Relaxed structures: HfPtSi

Films of HfPtSi with (010) faces were cut to different thicknesses. Each has the bulk's composition, and bare surfaces. Indices refer to the conventional cell of the ordered crystal (Pnma). The in-plane lattice was held at the bulk's, and all atoms relaxed.

The (010) surface of HfPtSi (Pnma), 3.9 Å film, relaxed in PBE (GPAW):
12
Lattice="7.5863 0 0 0 6.6054 0 0 0 14.9526" pbc="T T F"
Si 4.068 1.96 6.223
Si 7.311 5.262 6.223
Pt 7.298 1.29 6.311
Pt 4.082 4.593 6.311
Hf 2.168 0.014 7.125
Hf 1.625 3.317 7.125
Hf 5.961 3.288 7.827
Hf 5.419 6.591 7.827
Pt 3.504 2.012 8.642
Pt 0.289 5.315 8.642
Si 0.275 1.343 8.729
Si 3.518 4.646 8.729

The (010) surface of HfPtSi (Pnma), 5.9 Å film, relaxed in PBE (GPAW):
18
Lattice="7.5863 0 0 0 6.6054 0 0 0 16.9053" pbc="T T F"
Si 4.807 1.789 6.333
Si 6.573 5.092 6.333
Pt 7.152 0.947 6.562
Pt 4.227 4.25 6.562
Hf 2.6 0.183 6.665
Hf 1.193 3.485 6.665
Si 0.858 1.488 8.453
Pt 3.245 2.23 8.453
Hf 6.15 3.206 8.453
Si 2.935 4.791 8.453
Pt 0.548 5.533 8.453
Hf 5.23 6.509 8.453
Hf 2.6 0.183 10.24
Hf 1.193 3.485 10.24
Pt 7.152 0.947 10.343
Pt 4.227 4.25 10.343
Si 4.807 1.789 10.573
Si 6.573 5.092 10.573

The (010) surface of HfPtSi (Pnma), 7.8 Å film, relaxed in PBE (GPAW):
24
Lattice="7.5863 0 0 0 6.6054 0 0 0 18.8579" pbc="T T F"
Si 4.808 1.76 6.302
Si 6.572 5.063 6.302
Pt 7.166 0.92 6.582
Pt 4.213 4.223 6.582
Hf 2.591 0.23 6.676
Hf 1.202 3.533 6.676
Hf 6.215 3.166 8.36
Hf 5.164 6.469 8.36
Si 0.885 1.536 8.482
Pt 3.247 2.255 8.483
Si 2.909 4.839 8.482
Pt 0.546 5.557 8.483
Pt 7.04 1.048 10.375
Si 4.678 1.766 10.376
Pt 4.339 4.351 10.375
Si 6.702 5.069 10.376
Hf 2.422 0.136 10.498
Hf 1.371 3.439 10.498
Hf 6.384 3.073 12.182
Hf 4.995 6.375 12.182
Pt 3.373 2.382 12.275
Pt 0.42 5.685 12.275
Si 1.015 1.543 12.556
Si 2.779 4.845 12.556
